Relaxed structures: MgInAl2Si2

Films of MgInAl2Si2 with (100) faces were cut to different thicknesses. Each has the bulk's composition, and bare surfaces. Indices refer to the conventional cell of the ordered crystal (Pmn21). The in-plane lattice was held at the bulk's, and all atoms relaxed.

The (100) surface of MgInAl2Si2 (Pmn21), 4.0 Å film, relaxed in LDA (VASP):
12
Lattice="7.2898 0 0 0 7.518 0 0 0 14.9862" pbc="T T F"
In 2.826 5.303 5.73
Al 2.856 0.613 6.42
Si 0.398 0.77 6.473
Si 3.864 2.897 6.46
Mg 5.672 6.663 7.035
Al 6.198 2.55 7.17
Al 1.092 6.309 7.816
Mg 1.618 2.904 7.951
Si 6.892 4.529 8.513
Si 3.426 6.656 8.526
Al 4.434 4.372 8.567
In 4.463 1.544 9.256

The (100) surface of MgInAl2Si2 (Pmn21), 6.0 Å film, relaxed in LDA (VASP):
18
Lattice="7.2898 0 0 0 7.518 0 0 0 16.9724" pbc="T T F"
In 1.959 5.049 6.26
Al 2.776 0.575 6.418
Si 0.297 0.83 6.407
Si 3.859 2.917 6.41
Al 6.383 3.122 6.539
Mg 5.793 6.3 6.667
In 5.218 1.303 8.486
Mg 1.607 2.505 8.486
Al 4.363 4.229 8.486
Si 7.082 4.621 8.486
Si 3.5 6.632 8.486
Al 0.872 7.028 8.486
Mg 5.793 6.3 10.305
Al 6.383 3.122 10.433
Al 2.776 0.575 10.554
Si 0.297 0.83 10.565
Si 3.859 2.917 10.562
In 1.959 5.049 10.712

The (100) surface of MgInAl2Si2 (Pmn21), 7.9 Å film, relaxed in LDA (VASP):
24
Lattice="7.2898 0 0 0 7.518 0 0 0 18.9586" pbc="T T F"
In 1.586 4.851 6.175
Al 2.611 0.664 6.411
Si 0.136 0.884 6.404
Al 6.29 3.242 6.408
Mg 5.79 6.218 6.549
Si 3.698 2.934 6.606
Si 3.483 6.677 8.272
In 5.341 1.272 8.441
Al 0.846 6.932 8.39
Mg 1.492 2.523 8.458
Si 6.942 4.603 8.534
Al 4.344 4.307 8.569
Al 2.946 0.548 10.39
Si 0.348 0.844 10.425
In 1.949 5.031 10.518
Mg 5.797 6.282 10.501
Al 6.444 3.173 10.568
Si 3.807 2.918 10.686
Mg 1.5 2.459 12.409
Si 3.592 6.693 12.353
Al 4.679 4.423 12.548
Si 7.154 4.643 12.555
Al 1 7.001 12.55
In 5.704 1.092 12.783
